ZrTiAs2Te2 (Imm2)

The starting structure is a calculated one from the Open Quantum Materials Database.

How was it computed?
Structure relaxed by PBEsol in our DFT code. Relaxed separately: the machine-learned potential SevenNet-l3i5.

Computing times, on virtual CPUs of a shared AMD EPYC server
Method | k-points | One run
PBEsol (our DFT code) | 11×11×11 | 1.8 min on 1 CPU
r2SCAN (VASP) | 11×11×11 | not given
TM (VASP) | 11×11×11 | not given
HISS (our DFT code) | 10×10×10 | 86 s on 16 CPUs
HSE06 (our DFT code) | 10×10×10 | 73 s on 16 CPUs
SevenNet-l3i5 | n/a | under 1 s on 1 CPU
One run is the wall time to compute the 6-atom cell from scratch, at fixed geometry with those k-points, plus any analysis of its bands, orbitals and charges, which differs between methods.

The density of states is a broadened average over interpolated bands, and can be 20% or more from the value at the Fermi level itself.

Where are the atoms?
The crystal is orthorhombic (Imm2). Its primitive cell in extended XYZ format, in Å:
6
Lattice="3.6022 0 0 0 5.301 0 -1.8011 2.6505 6.5536" pbc="T T T"
Ti 0 5.301 3.116
As 1.801 3.944 1.643
As 1.801 1.357 1.643
Zr 0 5.301 0.004
Te 0 2.651 4.232
Te 1.801 5.301 5.306

What does the calculation predict?
Formation energy (eV/atom): PBEsol gives −0.850, SevenNet-l3i5 gives −0.807
Volume per atom (Å³): PBEsol gives 20.86, SevenNet-l3i5 gives 22.00
Bulk modulus (GPa): PBEsol gives 95, SevenNet-l3i5 gives 72
Density of states at E_F (states/eV per atom): PBEsol gives 0.12
Shear modulus (GPa): PBEsol gives 70, SevenNet-l3i5 gives 34
Debye temperature from elasticity (K): PBEsol gives 371, SevenNet-l3i5 gives 264
Highest phonon at Γ (cm⁻¹): PBEsol gives 287, SevenNet-l3i5 gives 253

It has no band gap in PBEsol, and the states at the Fermi level are mainly Ti d, Te p and As p. It has none in HISS or HSE06 either.

What is known of its stability?
At 0 K, PBEsol finds no imaginary vibration at the zone centre.